Relaxed structures: LiSr2RuO6

In LiSr2RuO6, every Sr atom was replaced by Ca or Ba. Each began in the structure of LiSr2RuO6, and the atoms and the lattice relaxed within its symmetry.

LiSr2RuO6 (I4/m), spin-polarized, relaxed in PBEsol (our DFT code) (doubtful):
{"group": "I4/m", "cell": {"a": 5.449, "c": 7.863}, "sites": [["Li", "2a", 0, 0, 0], ["O", "4e", 0, 0, 0.2605], ["O", "8h", 0.2053, 0.7246, 0.5], ["Ru", "2b", 0, 0, 0.5], ["Sr", "4d", 0, 0.5, 0.25]]}

LiSr2RuO6 (I4/m), spin-polarized, relaxed in LDA (VASP) (doubtful):
{"group": "I4/m", "cell": {"a": 5.389, "c": 7.743}, "sites": [["Li", "2a", 0, 0, 0], ["O", "4e", 0, 0, 0.2584], ["O", "8h", 0.2129, 0.7278, 0.5], ["Ru", "2b", 0, 0, 0.5], ["Sr", "4d", 0, 0.5, 0.25]]}

LiSr2RuO6 (I4/m), spin-polarized, relaxed in N12 (VASP):
{"group": "I4/m", "cell": {"a": 5.456, "c": 7.891}, "sites": [["Li", "2a", 0, 0, 0], ["O", "4e", 0, 0, 0.2616], ["O", "8h", 0.2021, 0.7236, 0.5], ["Ru", "2b", 0, 0, 0.5], ["Sr", "4d", 0, 0.5, 0.25]]}

LiSr2RuO6 (I4/m), spin-polarized, relaxed in HSE06 (our DFT code):
{"group": "I4/m", "cell": {"a": 5.448, "c": 8.032}, "sites": [["Li", "2a", 0, 0, 0], ["O", "4e", 0, 0, 0.2645], ["O", "8h", 0.1977, 0.7254, 0.5], ["Ru", "2b", 0, 0, 0.5], ["Sr", "4d", 0, 0.5, 0.25]]}

LiSr2RuO6 (I4/m), spin-polarized, relaxed in WC (SIESTA) (doubtful):
{"group": "I4/m", "cell": {"a": 5.478, "c": 7.868}, "sites": [["Li", "2a", 0, 0, 0], ["O", "4e", 0, 0, 0.2592], ["O", "8h", 0.2104, 0.7273, 0.5], ["Ru", "2b", 0, 0, 0.5], ["Sr", "4d", 0, 0.5, 0.25]]}

LiCa2RuO6 (I4/m), spin-polarized, unstable to distortion according to a learned potential, relaxed in PBEsol (our DFT code):
{"group": "I4/m", "cell": {"a": 5.261, "c": 7.827}, "sites": [["Ca", "4d", 0, 0.5, 0.25], ["Li", "2a", 0, 0, 0], ["O", "4e", 0, 0, 0.2585], ["O", "8h", 0.1728, 0.6903, 0.5], ["Ru", "2b", 0, 0, 0.5]]}

LiCa2RuO6 (I4/m), spin-polarized, unstable to distortion according to a learned potential, relaxed in N12 (VASP):
{"group": "I4/m", "cell": {"a": 5.275, "c": 7.8}, "sites": [["Ca", "4d", 0, 0.5, 0.25], ["Li", "2a", 0, 0, 0], ["O", "4e", 0, 0, 0.2587], ["O", "8h", 0.1711, 0.691, 0.5], ["Ru", "2b", 0, 0, 0.5]]}

LiCa2RuO6 (I4/m), spin-polarized, unstable to distortion according to a learned potential, relaxed in HSE06 (our DFT code):
{"group": "I4/m", "cell": {"a": 5.283, "c": 7.886}, "sites": [["Ca", "4d", 0, 0.5, 0.25], ["Li", "2a", 0, 0, 0], ["O", "4e", 0, 0, 0.2609], ["O", "8h", 0.1716, 0.6969, 0.5], ["Ru", "2b", 0, 0, 0.5]]}

LiCa2RuO6 (I4/m), spin-polarized, unstable to distortion according to a learned potential, relaxed in WC (SIESTA):
{"group": "I4/m", "cell": {"a": 5.278, "c": 7.862}, "sites": [["Ca", "4d", 0, 0.5, 0.25], ["Li", "2a", 0, 0, 0], ["O", "4e", 0, 0, 0.2578], ["O", "8h", 0.1738, 0.689, 0.5], ["Ru", "2b", 0, 0, 0.5]]}

LiBa2RuO6 (Fm-3m), relaxed in PBEsol (our DFT code):
{"group": "Fm-3m", "cell": {"a": 7.981}, "sites": [["Ba", "8c", 0.25, 0.25, 0.25], ["Li", "4a", 0, 0, 0], ["O", "24e", 0, 0, 0.2642], ["Ru", "4b", 0, 0, 0.5]]}

LiBa2RuO6 (Fm-3m), relaxed in LDA (VASP):
{"group": "Fm-3m", "cell": {"a": 7.885}, "sites": [["Ba", "8c", 0.25, 0.25, 0.25], ["Li", "4a", 0, 0, 0], ["O", "24e", 0, 0, 0.2625], ["Ru", "4b", 0, 0, 0.5]]}

LiBa2RuO6 (started in Fm-3m), relaxed in N12 (VASP):
{"group": "I4/mmm", "cell": {"a": 5.655, "c": 7.996}, "sites": [["Ba", "4d", 0, 0.5, 0.25], ["Li", "2a", 0, 0, 0], ["O", "4e", 0, 0, 0.2648], ["O", "8h", 0.2352, 0.2352, 0.5], ["Ru", "2b", 0, 0, 0.5]]}

LiBa2RuO6 (started in Fm-3m), relaxed in HSE06 (our DFT code):
{"group": "I4/mmm", "cell": {"a": 5.683, "c": 8.04}, "sites": [["Ba", "4d", 0, 0.5, 0.25], ["Li", "2a", 0, 0, 0], ["O", "4e", 0, 0, 0.268], ["O", "8h", 0.232, 0.232, 0.5], ["Ru", "2b", 0, 0, 0.5]]}

LiBa2RuO6 (I4/mmm), held on the lattice of LiSr2RuO6, relaxed in r2SCAN (our DFT code):
{"group": "I4/mmm", "cell": {"a": 5.479, "c": 7.928}, "sites": [["Ba", "4d", 0, 0.5, 0.25], ["Li", "2a", 0, 0, 0], ["O", "4e", 0, 0, 0.2633], ["O", "8h", 0.2407, 0.2407, 0.5], ["Ru", "2b", 0, 0, 0.5]]}

LiBa2RuO6 (I4/mmm), held on the lattice of LiSr2RuO6, relaxed in PBEsol (our DFT code):
{"group": "I4/mmm", "cell": {"a": 5.45, "c": 7.861}, "sites": [["Ba", "4d", 0, 0.5, 0.25], ["Li", "2a", 0, 0, 0], ["O", "4e", 0, 0, 0.2616], ["O", "8h", 0.2418, 0.2418, 0.5], ["Ru", "2b", 0, 0, 0.5]]}

LiBa2RuO6 (I4/mmm), held on the lattice of LiSr2RuO6, relaxed in N12 (VASP):
{"group": "I4/mmm", "cell": {"a": 5.456, "c": 7.89}, "sites": [["Ba", "4d", 0, 0.5, 0.25], ["Li", "2a", 0, 0, 0], ["O", "4e", 0, 0, 0.2626], ["O", "8h", 0.241, 0.241, 0.5], ["Ru", "2b", 0, 0, 0.5]]}

LiBa2RuO6 (I4/mmm), held on the lattice of LiSr2RuO6, relaxed in HSE06 (our DFT code):
{"group": "I4/mmm", "cell": {"a": 5.448, "c": 8.033}, "sites": [["Ba", "4d", 0, 0.5, 0.25], ["Li", "2a", 0, 0, 0], ["O", "4e", 0, 0, 0.2674], ["O", "8h", 0.2391, 0.2391, 0.5], ["Ru", "2b", 0, 0, 0.5]]}
